Relaxed structures: CdZn3Se2Te2

One point defect at a time was put into CdZn3Se2Te2: Zn vacancy (site 2 of 2); Cd vacancy; Se-on-Te antisite (next to 2 Cd and 2 Zn). The perfect cell has 32 atoms. Its lattice was held, and the atoms relaxed.

CdZn3Se2Te2 (Amm2), relaxed in r2SCAN:
{"group": "Amm2", "cell": {"a": 4.232, "b": 8.54, "c": 12.0}, "sites": [["Cd", "2a", 0, 0, 0.5133], ["Se", "4d", 0, 0.237, 0.1297], ["Te", "2b", 0.5, 0, 0.3652], ["Te", "2b", 0.5, 0, 0.8726], ["Zn", "2a", 0, 0, 0.007], ["Zn", "4e", 0.5, 0.2494, 0.2412]]}

CdZn3Se2Te2 (Amm2), relaxed in PBEsol:
{"group": "Amm2", "cell": {"a": 4.201, "b": 8.47, "c": 11.912}, "sites": [["Cd", "2a", 0, 0, 0.5128], ["Se", "4d", 0, 0.2375, 0.1297], ["Te", "2b", 0.5, 0, 0.365], ["Te", "2b", 0.5, 0, 0.8731], ["Zn", "2a", 0, 0, 0.0072], ["Zn", "4e", 0.5, 0.2498, 0.7412]]}

A neutral Zn vacancy (site 2 of 2) in CdZn3Se2Te2 (Amm2), 32-atom cell, relaxed in r2SCAN:
31
Lattice="0 8.5399 0 8.4633 -4.27 -5.9998 -8.4633 -4.27 -5.9998" pbc="T T T"
Zn 0.057 -0.015 -11.931
Se 0.057 -2.064 -10.477
Se 0.008 -6.516 -10.449
Zn -2.064 -2.108 -9.169
Zn -2.119 -6.385 -9.097
Zn 2.116 -6.401 -9.09
Zn 2.116 -2.154 -9.072
Te -2.087 0.009 -7.597
Te 2.116 0.001 -7.572
Te 2.116 -4.277 -7.479
Te -2.134 -4.232 -7.541
Cd -8.345 -0.026 -5.931
Cd -4.349 -0.026 -5.931
Zn -0.058 4.244 -5.885
Zn 4.29 4.244 -5.885
Zn -4.289 4.255 -5.931
Cd 0.003 0.111 -5.715
Cd 4.228 0.111 -5.715
Se -4.289 2.206 -4.477
Se -4.24 -2.247 -4.45
Se -0.001 -2.224 -4.437
Se 4.233 -2.224 -4.437
Se -0.067 2.332 -4.375
Se 4.298 2.332 -4.375
Zn -2.168 2.162 -3.169
Zn -2.113 -2.115 -3.097
Zn 2.116 6.33 -3.047
Te 2.116 3.952 -1.862
Te 2.116 0.005 -1.555
Te -2.145 4.279 -1.598
Te -2.098 0.038 -1.541

A neutral Zn vacancy (site 2 of 2) in CdZn3Se2Te2 (Amm2), 32-atom cell, relaxed in PBEsol:
31
Lattice="0 8.4705 0 8.4011 -4.2352 -5.9558 -8.4011 -4.2352 -5.9558" pbc="T T T"
Zn 0.066 -0.011 -11.851
Se 0.01 -6.458 -10.376
Se 0.061 -2.055 -10.417
Zn -2.041 -2.097 -9.105
Zn -2.101 -6.329 -9.03
Zn 2.1 -6.343 -9.024
Zn 2.1 -2.14 -9.008
Te -2.113 -4.197 -7.477
Te -2.065 0.007 -7.538
Te 2.1 0.001 -7.513
Te 2.1 -4.241 -7.414
Cd -8.267 -0.033 -5.914
Cd -4.335 -0.033 -5.914
Zn -4.267 4.224 -5.895
Zn -0.055 4.206 -5.83
Zn 4.256 4.206 -5.83
Cd 0.005 0.118 -5.667
Cd 4.196 0.118 -5.667
Se -4.261 2.18 -4.461
Se -4.21 -2.223 -4.421
Se 0.002 -2.201 -4.398
Se 4.198 -2.201 -4.398
Se -0.035 2.314 -4.303
Se 4.236 2.314 -4.303
Zn -2.1 -2.094 -3.074
Zn -2.16 2.138 -3.149
Zn 2.1 6.278 -3.003
Te 2.1 3.868 -1.895
Te 2.1 0.048 -1.57
Te -2.136 4.242 -1.582
Te -2.087 0.038 -1.521

A neutral Cd vacancy in CdZn3Se2Te2 (Amm2), 32-atom cell, spin-polarized, relaxed in r2SCAN:
{"group": "Imm2", "cell": {"a": 8.54, "b": 16.927, "c": 12.0}, "sites": [["Cd", "2b", 0, 0.5, 0.503], ["Cd", "4d", 0, 0.2478, 0.4699], ["Se", "4c", 0.2418, 0, 0.8808], ["Se", "4c", 0.2486, 0.5, 0.8779], ["Se", "8e", 0.23, 0.2487, 0.8655], ["Te", "4d", 0, 0.0862, 0.6255], ["Te", "4d", 0, 0.1253, 0.1309], ["Te", "4d", 0, 0.3641, 0.6351], ["Te", "4d", 0, 0.3775, 0.1266], ["Zn", "2a", 0, 0, 0.9993], ["Zn", "2b", 0, 0.5, 0.9767], ["Zn", "4d", 0, 0.2497, 0.9974], ["Zn", "8e", 0.2473, 0.1186, 0.7584], ["Zn", "8e", 0.248, 0.3818, 0.7624]]}

A neutral Cd vacancy in CdZn3Se2Te2 (Amm2), 32-atom cell, spin-polarized, relaxed in PBEsol:
{"group": "Imm2", "cell": {"a": 8.47, "b": 16.802, "c": 11.912}, "sites": [["Cd", "2b", 0, 0.5, 0.495], ["Cd", "4d", 0, 0.2387, 0.4835], ["Se", "4c", 0.2394, 0, 0.8749], ["Se", "4c", 0.2486, 0, 0.3808], ["Se", "8e", 0.2345, 0.2497, 0.8675], ["Te", "4d", 0, 0.0967, 0.6225], ["Te", "4d", 0, 0.1253, 0.1297], ["Te", "4d", 0, 0.367, 0.6344], ["Te", "4d", 0, 0.377, 0.1259], ["Zn", "2a", 0, 0, 0.9967], ["Zn", "2b", 0, 0.5, 0.9796], ["Zn", "4d", 0, 0.2502, 0.9949], ["Zn", "8e", 0.2453, 0.1223, 0.756], ["Zn", "8e", 0.2485, 0.3811, 0.7636]]}

A neutral Se-on-Te antisite (next to 2 Cd and 2 Zn) in CdZn3Se2Te2 (Amm2), 32-atom cell, relaxed in r2SCAN:
{"group": "Imm2", "cell": {"a": 8.54, "b": 16.927, "c": 12.0}, "sites": [["Cd", "4d", 0, 0.1196, 0.4967], ["Cd", "4d", 0, 0.3757, 0.4833], ["Se", "2a", 0, 0, 0.6376], ["Se", "8e", 0.2353, 0.1244, 0.8672], ["Se", "8e", 0.2404, 0.3761, 0.8733], ["Te", "2a", 0, 0, 0.1266], ["Te", "2b", 0, 0.5, 0.1275], ["Te", "2b", 0, 0.5, 0.6343], ["Te", "4d", 0, 0.2497, 0.1268], ["Te", "4d", 0, 0.2508, 0.6345], ["Zn", "4c", 0.2389, 0, 0.7524], ["Zn", "4c", 0.2498, 0.5, 0.759], ["Zn", "4d", 0, 0.1249, 0.9917], ["Zn", "4d", 0, 0.3755, 0.9927], ["Zn", "8e", 0.25, 0.2515, 0.7594]]}

A neutral Se-on-Te antisite (next to 2 Cd and 2 Zn) in CdZn3Se2Te2 (Amm2), 32-atom cell, relaxed in PBEsol:
{"group": "Imm2", "cell": {"a": 8.47, "b": 16.802, "c": 11.912}, "sites": [["Cd", "4d", 0, 0.1198, 0.4971], ["Cd", "4d", 0, 0.3758, 0.4836], ["Se", "2a", 0, 0, 0.6374], ["Se", "8e", 0.2357, 0.1244, 0.8671], ["Se", "8e", 0.2409, 0.3761, 0.8733], ["Te", "2a", 0, 0, 0.1263], ["Te", "2b", 0, 0.5, 0.1272], ["Te", "2b", 0, 0.5, 0.6344], ["Te", "4d", 0, 0.2497, 0.1265], ["Te", "4d", 0, 0.251, 0.6345], ["Zn", "4c", 0.2395, 0, 0.7523], ["Zn", "4c", 0.2496, 0, 0.2591], ["Zn", "4d", 0, 0.125, 0.9917], ["Zn", "4d", 0, 0.3755, 0.9926], ["Zn", "8e", 0.2494, 0.2485, 0.2595]]}
